Relaxed structures: ZrCl2

In a sheet of ZrCl2, a fraction x of the Cl atoms was replaced by F. Every composition used one cell of 9 atoms with 6 of these sites, and the atoms and the in-plane lattice relaxed.

A sheet of ZrCl2, relaxed in PBEsol (Quantum ESPRESSO):
9
Lattice="5.0405 2.9101 0 -5.0405 2.9101 0 0 0 16.4139" pbc="T T F"
Cl -1.68 0.97 6.514
Cl 1.68 0.97 6.514
Cl 0 3.88 6.514
Zr 0 0 8.207
Zr -1.68 2.91 8.207
Zr 1.68 2.91 8.207
Cl -1.68 0.97 9.9
Cl 1.68 0.97 9.9
Cl 0 3.88 9.9

A sheet of Zr3Cl4F2, relaxed in PBEsol (Quantum ESPRESSO):
9
Lattice="4.8583 2.8049 0 -4.8583 2.8049 0 0 0 16.2468" pbc="T T F"
Cl 1.619 0.935 6.345
Cl 0 3.74 6.365
F -1.619 0.935 6.879
Zr 0 0.019 8.123
Zr -1.636 2.796 8.123
Zr 1.636 2.796 8.123
F 1.619 0.935 9.367
Cl -1.619 0.935 9.902
Cl 0 3.74 9.882

A sheet of Zr3Cl2F4, relaxed in PBEsol (Quantum ESPRESSO):
9
Lattice="4.6932 2.7096 0 -4.6932 2.7096 0 0 0 16.0581" pbc="T T F"
Cl 1.564 0.903 6.182
F -1.564 0.903 6.712
F 0 3.613 6.712
Zr -1.555 2.715 8.029
Zr 1.555 2.715 8.029
Zr 0 5.408 8.029
F 1.564 0.903 9.346
F 0 3.613 9.347
Cl -1.564 0.903 9.876

A sheet of Zr3ClF5, relaxed in PBEsol (Quantum ESPRESSO):
9
Lattice="4.6368 2.6771 0 -4.6368 2.6771 0 0 0 15.9637" pbc="T T F"
F -1.546 0.892 6.567
F 1.546 0.892 6.574
F 0 3.569 6.574
Zr -4.628 2.672 7.935
Zr -1.546 2.687 7.935
Zr 1.537 2.672 7.935
F 1.546 0.892 9.264
F 0 3.569 9.264
Cl -1.546 0.892 9.788

A sheet of ZrF2, relaxed in PBEsol (Quantum ESPRESSO):
9
Lattice="4.577 2.6425 0 -4.577 2.6425 0 0 0 15.8694" pbc="T T F"
F -1.526 0.881 6.558
F 1.526 0.881 6.558
F 0 3.523 6.558
Zr 0 0 7.935
Zr -1.526 2.643 7.935
Zr 1.526 2.643 7.935
F -1.526 0.881 9.311
F 1.526 0.881 9.311
F 0 3.523 9.311
